Sr4GdGa9 (R-3m)

The starting structure is that of Sr5Al9 (R-3m), with the Sr on one of its sites replaced by Gd, and Al replaced by Ga.

VASP relaxed the atoms and the lattice in PBE+U, with PBE PAW potentials (Ga_d, Sr_sv, Gd), a 520 eV cutoff, Gaussian smearing of 0.1 eV, U = 6 eV on Gd f and 5×5×5 k-points along the computed cell's own vectors. The spins are collinear and spin–orbit coupling is left out, so no moment has an orbital part. An atom's moment is the part within a sphere round it, so the atoms' moments needn't add up to the cell's. In a test, a search of spin orders like the one below ended with antiparallel spins for three in four known antiferromagnets, and with parallel ones for seven in eight ferromagnets.

Computing times, on virtual CPUs of a shared Intel Xeon server
Method | k-points | Work | Runs | Total CPU time
PBE+U (VASP) | 5×5×5 | 1 cell of 14 atoms, relaxed | 10 | 60 h
A total includes any relaxation, mostly from another method's geometry, and further runs for band edges, spin states, other properties or references, whose cells and meshes can differ.

The PBE+U formation energy is against the pure elements, each relaxed by the same method, and has no fitted corrections. In a test on known compounds, such values lay typically 0.05 eV per atom from measured enthalpies, and over 0.18 in one case of ten. It doesn't show whether the crystal is stable against other compounds.

Property | Method and value
Net spin moment of the 14-atom cell | PBE+U gives 7.78 μB
Formation energy | PBE+U gives −0.373 eV/atom
Volume | PBE+U gives 23.85 Å³ per atom

In PBE+U the state given has parallel spins, and no gap or one of under 0.1 eV. Its spins started with sizes of 7 μB on Gd. The crystal was first relaxed from a start with parallel spins, and two other patterns of signs were then tried at that geometry. The first state is the one given. The nearest other had antiparallel spins that cancel, and lay 3 meV per atom of Gd above it. So small a difference leaves the true order open. The relaxation kept the symmetry of the atoms and their starting spins. Any distortions of under 0.02 Å were then averaged out.

The crystal is trigonal, R-3m (No. 166, hexagonal axes), with a = 5.742 Å, c = 35.087 Å. These and the sites are of the conventional cell, and the computed one has 14 atoms.

Element | Site | Position | Spin moment in PBE+U (μB)
Ga | 3a | 0, 0, 0 | 0.00
Ga | 6c | 0, 0, 0.1284 | −0.02
Ga | 18h | 0.1734, 0.3469, 0.0683 | 0.00
Sr | 6c | 0, 0, 0.2157 | 0.02
Sr | 6c | 0, 0, 0.3167 | 0.00
Gd | 3b | 0, 0, 1/2 | 7.08